Relaxed structures: Pb8STe7

One point defect at a time was put into Pb8STe7: Te vacancy (site 4 of 4); Te-on-Pb antisite (site 4 of 4). The perfect cell has 32 atoms. Its lattice was held, and the atoms relaxed.

Pb8STe7 (P-1), relaxed in HSE06:
{"group": "P-1", "cell": {"a": 4.561, "b": 7.899, "c": 15.784, "alpha": 99.55, "beta": 90.0, "gamma": 106.78}, "sites": [["Pb", "2i", 0.1127, 0.2264, 0.4432], ["Pb", "2i", 0.127, 0.2539, 0.9385], ["Pb", "2i", 0.3759, 0.7514, 0.8099], ["Pb", "2i", 0.377, 0.7544, 0.3252], ["S", "1f", 0.5, 0, 0.5], ["Te", "1d", 0.5, 0, 0], ["Te", "2i", 0.0051, 0.0101, 0.748], ["Te", "2i", 0.2511, 0.5024, 0.1308], ["Te", "2i", 0.2586, 0.517, 0.6205]]}

Pb8STe7 (P-1), relaxed in PBEsol:
{"group": "P-1", "cell": {"a": 4.509, "b": 7.807, "c": 15.598, "alpha": 99.53, "beta": 90.0, "gamma": 106.78}, "sites": [["Pb", "2i", 0.1112, 0.2234, 0.4437], ["Pb", "2i", 0.1278, 0.2554, 0.9391], ["Pb", "2i", 0.3755, 0.7515, 0.3259], ["Pb", "2i", 0.3774, 0.7542, 0.8097], ["S", "1f", 0.5, 0, 0.5], ["Te", "1d", 0.5, 0, 0], ["Te", "2i", 0.0062, 0.012, 0.7483], ["Te", "2i", 0.2511, 0.5026, 0.1317], ["Te", "2i", 0.2598, 0.5191, 0.6199]]}

A neutral Te vacancy (site 4 of 4) in Pb8STe7 (P-1), 32-atom cell, relaxed in HSE06:
31
Lattice="-7.5622 2.2803 -0.0037 0 9.1212 0 2.7422 4.5606 -15.5441" pbc="T T T"
Te -4.797 9.131 -15.525
Pb 0.606 9.163 -14.515
Pb 0.609 13.615 -14.478
Te -1.365 6.868 -13.516
Te -1.375 11.393 -13.512
Pb -3.552 8.976 -12.705
Pb -3.503 13.798 -12.571
Te 1.974 4.556 -11.641
Te 2.023 9.132 -11.639
Pb -0.049 7.168 -10.286
Pb -0.092 10.982 -10.339
Te -2.144 4.574 -9.694
Pb -4.334 6.481 -8.702
Pb -4.312 11.474 -8.612
S -6.059 13.523 -7.925
S 1.336 7.011 -7.823
Pb -0.496 9.028 -7.224
Pb -0.593 4.695 -6.821
Te -2.601 6.885 -5.982
Te -2.574 11.47 -5.933
Pb -4.731 4.533 -4.896
Pb -4.821 9.187 -4.933
Te -6.763 6.88 -3.941
Te -6.788 11.44 -3.946
Pb -1.372 2.279 -2.988
Pb -1.33 6.865 -2.959
Te -3.412 9.147 -2.079
Te -3.398 4.589 -2.041
Pb -5.503 2.285 -0.997
Pb -5.486 6.845 -0.871
Te -7.555 9.139 -0.037

A neutral Te vacancy (site 4 of 4) in Pb8STe7 (P-1), 32-atom cell, relaxed in PBEsol:
31
Lattice="-7.4741 2.2544 -0.0052 0 9.0176 0 2.7072 4.5088 -15.3611" pbc="T T T"
Te -4.762 9 -15.28
Pb 0.607 9.044 -14.393
Pb 0.587 13.495 -14.377
Te -1.381 6.776 -13.311
Te -1.419 11.25 -13.283
Pb -3.491 8.943 -12.393
Pb -3.497 13.599 -12.416
Te 1.954 9.016 -11.476
Te 1.815 4.494 -11.415
Pb -0.113 6.941 -10.274
Pb -0.129 11.095 -10.287
Te -2.155 4.508 -9.539
Pb -4.284 6.725 -8.577
Pb -4.265 11.352 -8.539
S -6.001 4.515 -7.739
S -6.074 9.011 -7.701
Pb -0.504 8.983 -7.072
Pb -0.443 4.554 -6.82
Te -2.517 6.793 -5.891
Te -2.495 11.241 -5.881
Pb -4.688 4.5 -5.001
Pb -4.721 9.033 -5.018
Te -6.707 11.283 -3.969
Te -6.662 6.748 -3.875
Pb -1.305 2.242 -2.923
Pb -1.304 6.776 -2.942
Te -3.368 4.51 -2.013
Te -3.384 9.01 -2.022
Pb -5.426 2.26 -1.012
Pb -5.407 6.754 -0.901
Te -0.002 6.768 -0.002

A neutral Te vacancy (site 4 of 4) in Pb8STe7 (P-1), 32-atom cell, relaxed in r2SCAN:
31
Lattice="-7.5802 2.2868 -0.0065 0 9.1472 0 2.743 4.5736 -15.5765" pbc="T T T"
Te -4.814 9.156 -15.55
Pb 0.601 9.19 -14.549
Pb 0.602 13.658 -14.506
Te -1.383 6.884 -13.546
Te -1.39 11.426 -13.538
Pb -3.569 9.009 -12.717
Pb -3.522 13.837 -12.598
Te 1.961 4.57 -11.654
Te 2.008 9.156 -11.655
Pb -0.066 7.182 -10.309
Pb -0.11 11.024 -10.347
Te -2.166 4.578 -9.714
Pb -4.358 6.528 -8.718
Pb -4.31 11.52 -8.634
S -6.076 13.575 -7.938
S 1.332 6.994 -7.84
Pb -0.507 9.054 -7.233
Pb -0.559 4.722 -6.853
Te -2.601 6.9 -6
Te -2.573 11.489 -5.955
Pb -4.814 9.215 -4.958
Pb -4.745 4.546 -4.921
Te -6.774 6.893 -3.962
Te -6.801 11.468 -3.966
Pb -1.364 2.288 -2.998
Pb -1.332 6.885 -2.968
Te -3.406 4.597 -2.05
Te -3.417 9.17 -2.083
Pb -5.515 2.292 -1.002
Pb -5.494 6.867 -0.874
Te 0.004 6.875 -0.034

A neutral Te-on-Pb antisite (site 4 of 4) in Pb8STe7 (P-1), 32-atom cell, relaxed in HSE06:
32
Lattice="-7.5622 2.2803 -0.0037 0 9.1212 0 2.7422 4.5606 -15.5441" pbc="T T T"
Te -4.779 9.189 -15.483
Pb 0.629 13.679 -14.752
Pb 0.655 9.147 -14.604
Te -1.309 6.908 -13.474
Te -1.307 11.545 -13.508
Pb -3.469 13.701 -12.718
Pb -3.317 9.198 -12.584
Te -5.401 7.046 -11.583
Te 2.025 9.247 -11.576
Pb -0.114 6.973 -10.519
Pb 0.248 11.378 -10.26
Te -1.929 9.378 -9.705
Te -2.418 4.811 -9.608
Te -4.355 6.726 -8.995
Pb -4.459 11.303 -8.535
S 1.329 6.908 -7.682
S 1.252 10.93 -7.551
Pb -0.667 4.566 -6.805
Pb -0.573 8.999 -6.849
Te -2.785 6.674 -5.935
Te -2.647 11.382 -5.824
Pb -4.951 9.076 -5.178
Pb -4.893 4.457 -5.078
Te -6.837 6.836 -3.924
Te -6.84 11.328 -3.827
Pb -1.443 6.773 -3.067
Pb -1.365 2.263 -2.928
Te -3.446 4.555 -1.954
Te -3.427 9.143 -1.982
Pb -5.505 2.285 -0.989
Pb -5.455 6.826 -0.904
Te -0.007 6.883 -0.029

A neutral Te-on-Pb antisite (site 4 of 4) in Pb8STe7 (P-1), 32-atom cell, relaxed in PBEsol:
32
Lattice="-7.4741 2.2544 -0.0052 0 9.0176 0 2.7072 4.5088 -15.3611" pbc="T T T"
Te -4.766 9.074 -15.324
Pb 0.608 9.063 -14.432
Pb 0.637 13.558 -14.441
Te -1.351 6.821 -13.321
Te -1.356 11.386 -13.325
Pb -3.472 13.586 -12.457
Pb -3.39 9.083 -12.407
Te 1.916 9.133 -11.471
Te -5.444 6.924 -11.382
Pb -0.102 6.849 -10.365
Pb 0.045 11.305 -10.254
Te -2.038 9.225 -9.573
Te -2.415 4.746 -9.458
Te -4.36 6.811 -8.59
Pb -4.315 11.248 -8.521
S -6.013 8.923 -7.693
S 1.193 10.909 -7.52
Pb -0.361 4.379 -6.878
Pb -0.542 8.913 -6.782
Te -2.757 6.61 -5.961
Te -2.542 11.226 -5.823
Pb -4.799 4.413 -5.025
Pb -4.721 8.964 -5.033
Te -6.732 6.749 -3.9
Te -6.749 11.2 -3.817
Pb -1.379 6.725 -2.971
Pb -1.302 2.236 -2.903
Te -3.423 4.494 -2.001
Te -3.392 9.029 -1.965
Pb -5.431 2.274 -0.944
Pb -5.387 6.764 -0.916
Te -0.042 6.792 -0.064

A neutral Te-on-Pb antisite (site 4 of 4) in Pb8STe7 (P-1), 32-atom cell, relaxed in r2SCAN:
32
Lattice="-7.5802 2.2868 -0.0065 0 9.1472 0 2.743 4.5736 -15.5765" pbc="T T T"
Te -4.815 9.234 -15.512
Pb 0.629 13.72 -14.777
Pb 0.651 9.175 -14.635
Te -1.335 6.951 -13.489
Te -1.345 11.599 -13.537
Pb -3.493 13.758 -12.742
Pb -3.338 9.228 -12.598
Te -5.463 7.097 -11.606
Te 2.004 9.301 -11.588
Pb -0.113 6.991 -10.525
Pb 0.232 11.442 -10.277
Te -2.404 4.816 -9.65
Te -1.97 9.449 -9.705
Te -4.351 6.742 -9.001
Pb -4.437 11.334 -8.578
S -6.213 9.231 -7.734
S 1.184 11.025 -7.528
Pb -0.558 4.388 -6.85
Pb -0.563 8.987 -6.858
Te -2.81 6.69 -5.977
Te -2.658 11.416 -5.835
Pb -4.909 9.033 -5.222
Pb -4.887 4.465 -5.074
Te -6.872 6.867 -3.954
Te -6.871 11.368 -3.834
Pb -1.45 6.792 -3.093
Pb -1.339 2.236 -2.927
Te -3.468 4.582 -1.954
Te -3.455 9.183 -1.99
Pb -5.516 2.286 -0.997
Pb -5.453 6.838 -0.898
Te -0.031 6.917 -0.039
